PbSiGe2 (Pm)

This crystal was derived from SnSiGe2 (Pm; itself made from SiGe by substitution) by replacing Sn by Pb.

We optimised the atoms and lattice with plane-wave PBEsol in GPAW, keeping the symmetry. We then ran LAK (VASP) on the result. For comparison we relaxed it with the machine-learned potential PET-OMat-S.

Computing times, on virtual CPUs of a shared server
Method | k-points | One run
PBEsol (GPAW) | 5×8×3 | 2.4 min on 6 CPUs
LAK (VASP) | 5×8×3 | not given
PET-OMat-S | n/a | under 1 s on 1 CPU
One run is the wall time to compute the 12-atom cell from scratch, at fixed geometry with those k-points, plus any analysis of its bands, orbitals and charges, which differs between methods.

The density of states is a broadened average over interpolated bands, and can be 20% or more from the value at the Fermi level itself.

The crystal is monoclinic (Pm). Its primitive cell in fractional coordinates:
a, b, c = 7.318, 4.143, 10.222 Å; α, β, γ = 90°, 90.45°, 90°
Si 0.0032 0 0.0008
Si 0.847 0.5 0.3224
Si 0.1522 0.5 0.6778
Ge 0.3078 0 0.0852
Ge 0.8621 0.5 0.0835
Ge 0.695 0 0.3914
Ge 0.1371 0.5 0.4403
Ge 0.0142 0 0.764
Ge 0.4727 0.5 0.7352
Pb 0.5052 0.5 0.9984
Pb 0.329 0 0.3462
Pb 0.6744 0 0.6548

Method | Formation energy (eV/atom) | Volume per atom (Å³) | Bulk modulus (GPa) | Density of states within 0.4 eV of E_F (states/eV per atom)
PBEsol | 0.194 | 25.83 | n/a | 0.13
PET-OMat-S | 0.201 | 27.01 | 49 | n/a
LAK | n/a | n/a | n/a | 0.07

It has no band gap in PBEsol.

At 0 K, PET-OMat-S finds no imaginary vibration in a supercell of 24 atoms. In PBEsol it is unstable against its elements.